Relaxed structures: LaAg5S4

In LaAg5S4, every S atom was replaced by Se or Te. Each began in the structure of LaAg5S4, and the atoms and the lattice relaxed within its symmetry.

LaAg5S4 (C2/m), unstable to distortion according to a learned potential, relaxed in PBEsol (VASP):
{"group": "C2/m", "cell": {"a": 8.063, "b": 13.769, "c": 4.22, "beta": 116.16}, "sites": [["Ag", "2a", 0, 0, 0], ["Ag", "8j", 0.2156, 0.3212, 0.2028], ["La", "2d", 0, 0.5, 0.5], ["S", "4h", 0, 0.2879, 0.5], ["S", "4i", 0.2307, 0, 0.7779]]}

LaAg5S4 (C2/m), unstable to distortion according to a learned potential, relaxed in r2SCAN-L (VASP):
{"group": "C2/m", "cell": {"a": 8.185, "b": 14.238, "c": 4.257, "beta": 115.3}, "sites": [["Ag", "2a", 0, 0, 0], ["Ag", "8j", 0.2375, 0.3213, 0.2242], ["La", "2d", 0, 0.5, 0.5], ["S", "4h", 0, 0.2958, 0.5], ["S", "4i", 0.2363, 0, 0.7876]]}

LaAg5Se4 (C2/m), relaxed in PBEsol (VASP):
{"group": "C2/m", "cell": {"a": 8.581, "b": 14.053, "c": 4.34, "beta": 117.13}, "sites": [["Ag", "2a", 0, 0, 0], ["Ag", "8j", 0.2017, 0.3184, 0.1901], ["La", "2d", 0, 0.5, 0.5], ["Se", "4h", 0, 0.2813, 0.5], ["Se", "4i", 0.2266, 0, 0.7553]]}

LaAg5Se4 (C2/m), relaxed in r2SCAN-L (VASP):
{"group": "C2/m", "cell": {"a": 8.692, "b": 14.542, "c": 4.4, "beta": 116.39}, "sites": [["Ag", "2a", 0, 0, 0], ["Ag", "8j", 0.2162, 0.318, 0.2036], ["La", "2d", 0, 0.5, 0.5], ["Se", "4h", 0, 0.2892, 0.5], ["Se", "4i", 0.2327, 0, 0.7691]]}

LaAg5Te4 (C2/m), unstable to distortion according to a learned potential, relaxed in PBEsol (VASP):
{"group": "C2/m", "cell": {"a": 9.107, "b": 14.403, "c": 4.577, "beta": 116.03}, "sites": [["Ag", "2a", 0, 0, 0], ["Ag", "8j", 0.1834, 0.3163, 0.1631], ["La", "2d", 0, 0.5, 0.5], ["Te", "4h", 0, 0.2673, 0.5], ["Te", "4i", 0.2245, 0, 0.7564]]}

LaAg5Te4 (C2/m), unstable to distortion according to a learned potential, relaxed in r2SCAN-L (VASP):
{"group": "C2/m", "cell": {"a": 9.238, "b": 14.857, "c": 4.68, "beta": 115.49}, "sites": [["Ag", "2a", 0, 0, 0], ["Ag", "8j", 0.193, 0.3149, 0.1712], ["La", "2d", 0, 0.5, 0.5], ["Te", "4h", 0, 0.2757, 0.5], ["Te", "4i", 0.2307, 0, 0.7736]]}

LaAg5Se4 (C2/m), held on the lattice of LaAg5S4, relaxed in r2SCAN (VASP):
{"group": "C2/m", "cell": {"a": 8.166, "b": 14.09, "c": 4.259, "beta": 115.09}, "sites": [["Ag", "2a", 0, 0, 0], ["Ag", "8j", 0.2112, 0.3212, 0.1839], ["La", "2d", 0, 0.5, 0.5], ["Se", "4h", 0, 0.2844, 0.5], ["Se", "4i", 0.2281, 0, 0.7631]]}

LaAg5Se4 (C2/m), held on the lattice of LaAg5S4, relaxed in PBEsol (VASP):
{"group": "C2/m", "cell": {"a": 8.063, "b": 13.769, "c": 4.219, "beta": 116.16}, "sites": [["Ag", "2a", 0, 0, 0], ["Ag", "8j", 0.2025, 0.3216, 0.1784], ["La", "2d", 0, 0.5, 0.5], ["Se", "4h", 0, 0.2798, 0.5], ["Se", "4i", 0.2239, 0, 0.7508]]}

LaAg5Se4 (C2/m), held on the lattice of LaAg5S4, relaxed in r2SCAN-L (VASP):
{"group": "C2/m", "cell": {"a": 8.185, "b": 14.239, "c": 4.258, "beta": 115.32}, "sites": [["Ag", "2a", 0, 0, 0], ["Ag", "8j", 0.2176, 0.3215, 0.1907], ["La", "2d", 0, 0.5, 0.5], ["Se", "4h", 0, 0.2881, 0.5], ["Se", "4i", 0.2289, 0, 0.7611]]}
